Orthorhombic ScCo2B2 from first principles

ScCo2B2 was derived from YCo2B2 (Fddd) by replacing Y by Sc.

How was it computed?
Structure relaxed by r2SCAN in our DFT code. Also run on that structure: the hybrid HSE06 (our DFT code). Relaxed separately: PBEsol (our DFT code) and the machine-learned potential SevenNet-l3i5.

Computing times, on virtual CPUs of a shared AMD EPYC server
Method | k-points | One run
r2SCAN (our DFT code) | 8×8×8 | 87 s on 1 CPU
PBEsol (our DFT code) | 8×8×8 | 50 s on 1 CPU
r2SCAN+rVV10 (VASP) | 8×8×8 | not given
HSE06 (our DFT code) | 8×8×8 | 92 s on 8 CPUs
HSE12s (our DFT code) | 8×8×8 | 86 s on 8 CPUs
SevenNet-l3i5 | n/a | under 1 s on 1 CPU
One run is the wall time to compute the 10-atom cell from scratch, at fixed geometry with those k-points, plus any analysis of its bands, orbitals and charges, which differs between methods.

The properties listed below are for a state with no moment on Co. HSE06 tends to make a metal's bands too wide and its moments too large, so a GGA is often nearer to measurement. The density of states is a broadened average over interpolated bands, and can be 20% or more from the value at the Fermi level itself.

Where are the atoms?
{"space_group": "Fddd (No. 70, origin choice 1)", "abc_angstrom": [5.273, 8.346, 10.013], "angles": [90, 90, 90], "sites": [["B", "16f", 0, 0.1854, 0], ["Co", "16g", 0, 0, 0.1229], ["Sc", "8b", 0, 0, 0.5]]}

What is known of its stability?
At 0 K, PBEsol finds it unstable, with imaginary vibration at the zone centre (down to 118i cm⁻¹).

What does the calculation predict?
Property | r2SCAN | HSE06 | PBEsol | SevenNet-l3i5
Formation energy (eV/atom) | −0.455 | n/a | −0.530 | −0.541
Volume per atom (Å³) | 11.02 | n/a | 10.83 | 11.34
Density of states at E_F (states/eV per atom) | 0.51 | 0.33 | 0.57 | n/a
Highest phonon at Γ (cm⁻¹) | n/a | n/a | 787 | 718

It has no band gap in r2SCAN, and the states at the Fermi level are mainly Co d and Sc d. It has none in HSE06 or HSE12s either.